Relaxed structures: Al2Cu

In Al2Cu, every Cu atom was replaced by Mo or Ir. Each began in the structure of Al2Cu, and the atoms and the lattice relaxed within its symmetry.

Al2Cu (I4/mcm), relaxed in PBE (VASP):
{"group": "I4/mcm", "cell": {"a": 6.055, "c": 4.886}, "sites": [["Al", "8h", 0.1587, 0.3413, 0.5], ["Cu", "4a", 0, 0, 0.25]]}

Al2Cu (I4/mcm), relaxed in PBEsol (CP2K):
{"group": "I4/mcm", "cell": {"a": 6.029, "c": 4.856}, "sites": [["Al", "8h", 0.1593, 0.3407, 0.5], ["Cu", "4a", 0, 0, 0.25]]}

Al2Mo (P4/mmm), relaxed in PBE (VASP):
{"group": "P4/mmm", "cell": {"a": 4.569, "c": 2.758}, "sites": [["Al", "2f", 0, 0.5, 0], ["Mo", "1b", 0, 0, 0.5]]}

Al2Mo (P4/mmm), relaxed in PBEsol (CP2K):
{"group": "P4/mmm", "cell": {"a": 4.547, "c": 2.745}, "sites": [["Al", "2f", 0, 0.5, 0], ["Mo", "1b", 0, 0, 0.5]]}

Al2Ir (P4/mmm), relaxed in PBE (VASP):
{"group": "P4/mmm", "cell": {"a": 4.286, "c": 2.817}, "sites": [["Al", "2f", 0, 0.5, 0], ["Ir", "1b", 0, 0, 0.5]]}

Al2Ir (P4/mmm), relaxed in PBEsol (CP2K):
{"group": "P4/mmm", "cell": {"a": 4.273, "c": 2.8}, "sites": [["Al", "2f", 0, 0.5, 0], ["Ir", "1b", 0, 0, 0.5]]}

Al2Ir (I4/mcm), held on the lattice of Al2Cu, spin-polarized, relaxed in PBE (VASP):
{"group": "I4/mcm", "cell": {"a": 6.055, "c": 4.885}, "sites": [["Al", "8h", 0.1566, 0.3434, 0.5], ["Ir", "4a", 0, 0, 0.25]]}

Al2Ir (I4/mcm), held on the lattice of Al2Cu, spin-polarized, relaxed in PBEsol (CP2K):
{"group": "I4/mcm", "cell": {"a": 6.03, "c": 4.857}, "sites": [["Al", "8h", 0.1565, 0.3435, 0.5], ["Ir", "4a", 0, 0, 0.25]]}
